Computed properties of PbMgZnSe3 (P3m1)

This crystal was built from PbCdZnSe3 (P3m1; itself made from CdSe by substitution) by replacing Cd by Mg.

Method
HSE06: hybrid DFT (VASP), gave the structure
r2SCAN: meta-GGA DFT (VASP), relaxed for itself
PET-OMat-S: machine-learned potential, relaxed for itself

Computing times, on virtual CPUs of a shared Intel Xeon server
Method | k-points | One run
HSE06 (VASP) | 5×5×2 | not given
r2SCAN (VASP) | 7×7×2 | not given
GLLB-SC (GPAW) | 7×7×2 | 42 s on 2 CPUs
TASK (GPAW) | 7×7×2 | 95 s on 2 CPUs
B3LYP (VASP) | 4×4×1 | not given
PET-OMat-S | n/a | under 1 s on 1 CPU
One run is the wall time to compute the 6-atom cell from scratch, at fixed geometry with those k-points, plus any analysis of its bands, orbitals and charges, which differs between methods. Semilocal runs correct the energies, forces and stresses of HSE06 (VASP) for a coarse k-mesh, and a single run's time leaves them out.

A machine-learned potential finds that this structure, once disturbed, distorts and gains at least 59 meV per atom. Spin-orbit coupling is left out of the properties listed below, though the crystal holds Pb. The HSE06 k-mesh is coarse, which can put its gap about 0.05 eV off.

Structure
{"space_group": "P3m1 (No. 156)", "abc_angstrom": [4.186, 4.186, 11.42], "angles": [90, 90, 120], "sites": [["Zn", "1b", 0.3333, 0.6667, 0.6444], ["Se", "1c", 0.6667, 0.3333, 0.1252], ["Se", "1b", 0.3333, 0.6667, 0.4229], ["Se", "1a", 0, 0, 0.7083], ["Mg", "1c", 0.6667, 0.3333, 0.3569], ["Pb", "1a", 0, 0, 0.9923]]}

Properties
Property | Method and value
Band gap (eV) | HSE06 gives 1.80, r2SCAN gives 1.37
Formation energy (eV/atom) | HSE06 gives −0.844, r2SCAN gives −0.870, PET-OMat-S gives −0.735
Volume per atom (Å³) | HSE06 gives 28.89, r2SCAN gives 28.64, PET-OMat-S gives 29.60
Harmonic-mean electron mass (m_e) | r2SCAN gives 0.627

In HSE06 the gap is indirect. TASK in the program GPAW disagrees on the harmonic-mean electron mass, giving 0.840 m_e. GLLB-SC in the program GPAW disagrees on the band gap, giving 2.41 eV.

Stability
At 0 K, PET-OMat-S finds it unstable against strain.